Trigonal HgZn4STe4 from first principles

The starting structure is that of ZnTe (F-43m), with 1/5 of the Te replaced by S and 1/5 of the Zn replaced by Hg in one ordered arrangement.

Our DFT code relaxed the cell in HSE06, with our DFT code's soft PAW datasets, plane waves to 420 eV, Gaussian smearing of 0.02 eV. That geometry also served for the hybrid HISS+SOC (our DFT code). A copy was also relaxed with r2SCAN (our DFT code).

Computing times, on virtual CPUs of a shared AMD EPYC server
Method | k-points | One run
HSE06 (our DFT code) | 7×7×7 | 2.4 min on 16 CPUs
HSE06 (VASP) | 4×4×4 | not given
r2SCAN (our DFT code) | 7×7×7 | 2 min on 4 CPUs
r2SCAN+rVV10 (our DFT code) | 7×7×7 | 2.1 min on 1 CPU
HISS+SOC (our DFT code) | 4×4×4 | 8.2 min on 12 CPUs
One run is the wall time to compute the 10-atom cell from scratch, at fixed geometry with those k-points, plus any analysis of its bands, orbitals and charges, which differs between methods. Semilocal runs correct the energies, forces and stresses of HSE06 (VASP) and HISS+SOC (our DFT code) for a coarse k-mesh, and a single run's time leaves them out.

The formation energy's elemental references include the S8 molecule. HISS is a doubly range-separated hybrid on PBE, with exact exchange only at middle range.

Property | HSE06 | r2SCAN | HISS+SOC
Band gap (eV) | 0.70 | 0.25 | 0.65
Formation energy (eV/atom) | −0.553 | −0.504 | n/a
Volume per atom (Å³) | 28.34 | 27.99 | n/a
Harmonic-mean electron mass (m_e) | n/a | n/a | 0.125

In HSE06 the gap is direct; the valence edge is mainly Te p; the conduction edge is mainly Zn s and Te s. Local-orbital LDA in the program SIESTA disagrees on the band gap, giving 0.00 eV. Rev-vdW-DF2 in the program VASP disagrees on the band gap, giving 0.00 eV.

At 0 K, PBEsol in our DFT code finds no imaginary vibration at the zone centre, though the machine-learned potential PET-OMat-S finds a vibration that is very soft or unstable.

The crystal is trigonal (R3m). Its primitive cell in extended XYZ format, in Å:
10
Lattice="2.154 3.7309 0 -2.154 3.7309 0 0 -2.4873 17.6306" pbc="T T T"
S 0 0 13.312
Zn 0 4.975 1.6
Zn 0 0 5.168
Zn 0 4.975 12.718
Zn 0 0 15.655
Te 0 0 2.517
Te 0 2.487 6.076
Te 0 4.975 10.073
Te 0 2.487 16.584
Hg 0 2.487 8.858